Computed properties of ZrTiFe2Ir2Al2 (P-4m2)

The starting structure is a calculated one from the Open Quantum Materials Database.

Structure relaxed by r2SCAN in the program VASP. Also run on that structure: the hybrid HSE06 (VASP) and RPA@r2SCAN (VASP). Relaxed separately: PBEsol (VASP).

Computing times, on virtual CPUs of a shared Intel Xeon server
Method | k-points | One run
r2SCAN (VASP) | 8×8×6 | not given
r2SCAN (GPAW) | 8×8×6 | 4 min on 8 CPUs
PBEsol (VASP) | 8×8×6 | not given
HLE17 (VASP) | 8×8×6 | not given
revTPSS (VASP) | 8×8×6 | not given
HSE06 (VASP) | 8×8×6 | not given
HSE12 (VASP) | 5×5×3 | not given
RPA@r2SCAN (VASP) | n/a | not given
One run is the wall time to compute the 8-atom cell from scratch, at fixed geometry with those k-points, plus any analysis of its bands, orbitals and charges, which differs between methods. HSE06 (VASP) takes its exact exchange from every second k-point along each axis. The RPA's time for a cell covers about twenty starts of its program, on the primitive cell and several k-meshes, which count as one run.

The properties listed below are for a state with no moment on Fe. Spin-orbit coupling is left out of the properties listed below, though the crystal holds Ir. The RPA's numerical error is about 5 meV per atom in a crystal with a clear gap and 15 in one without, or at times three times that, so it doesn't resolve smaller differences. Its formation energies count from magnetic elements whose own energies can be 0.1 to 0.2 eV per atom off.

{"space_group": "P-4m2 (No. 115)", "abc_angstrom": [4.285, 4.285, 6.086], "angles": [90, 90, 90], "sites": [["Al", "1b", 0.5, 0.5, 0], ["Al", "1d", 0, 0, 0.5], ["Ti", "1c", 0.5, 0.5, 0.5], ["Fe", "2g", 0, 0.5, 0.2604], ["Zr", "1a", 0, 0, 0], ["Ir", "2g", 0.5, 0, 0.2607]]}

At 0 K, the machine-learned potential PET-OMat-S finds no imaginary vibration in a supercell of 64 atoms.

Band gap (eV): r2SCAN gives 0.54, HSE06 gives 1.64, PBEsol gives 0.14
Formation energy (eV/atom): r2SCAN gives −0.733, PBEsol gives −0.755, RPA@r2SCAN gives −0.738
Volume per atom (Å³): r2SCAN gives 13.97, PBEsol gives 13.75
Harmonic-mean hole mass (m_e): r2SCAN gives 0.33

In r2SCAN the gap is nearly direct; the conduction edge is mainly Fe d and Ir d. The hybrid HSE12 in the program VASP disagrees on the band gap, giving 2.11 eV.